Computed properties of PdNi5Te6Se2 (R3m)

PdNi5Te6Se2 was built from PdNi5Se8 (F-43m) by replacing 75% of the Se by Te in an ordered pattern.

Method
r2SCAN: meta-GGA DFT (VASP), gave the structure
PBEsol: plane-wave DFT (VASP), relaxed for itself
MACE-MPA-0: machine-learned potential, relaxed for itself

Computing times, on virtual CPUs of a shared Intel Xeon server
Method | k-points | One run
r2SCAN (VASP) | 6×6×6 | 4.4 min on 12 CPUs
PBEsol (VASP) | 6×6×6 | 2.5 min on 4 CPUs
mBEEF (VASP) | 6×6×6 | 7.1 min on 8 CPUs
MACE-MPA-0 | n/a | under 1 s on 1 CPU
One run is the wall time to compute the 14-atom cell from scratch, at fixed geometry with those k-points, plus any analysis of its bands, orbitals and charges, which differs between methods.

The properties listed below are for a state with no moment on Ni. The density of states is a broadened average over interpolated bands, and can be 20% or more from the value at the Fermi level itself.

Structure
data_PdNi5Te6Se2
_symmetry_space_group_name_H-M 'R3m'
_symmetry_Int_Tables_number 160
_cell_length_a 7.429
_cell_length_b 7.429
_cell_length_c 18.6
_cell_angle_alpha 90
_cell_angle_beta 90
_cell_angle_gamma 120
loop_
_atom_site_label
_atom_site_fract_x
_atom_site_fract_y
_atom_site_fract_z
Ni1 0 0 0.0146
Ni2 0.1656 0.3312 0.2083
Ni3 0 0 0.3753
Te1 0.027 0.5135 0.1281
Se1 0 0 0.6027
Te2 0.3163 0.1581 0.2911
Se2 0 0 0.1405
Pd1 0 0 0.7344

Properties
Property | r2SCAN | PBEsol | MACE-MPA-0
Formation energy (eV/atom) | −0.265 | −0.262 | −0.266
Volume per atom (Å³) | 21.17 | 20.54 | 21.49
Bulk modulus (GPa) | n/a | n/a | 76
Density of states within 0.4 eV of E_F (states/eV per atom) | 0.59 | 0.60 | n/a

It has no band gap in r2SCAN, and the states at the Fermi level are mainly Ni d and Te p.

Stability
At 0 K, MACE-MPA-0 finds no imaginary vibration at the zone centre. Its r2SCAN energy of mixing from PdNi5Se8 and PdNi5Te8 in the F-43m structure is +15 meV/atom.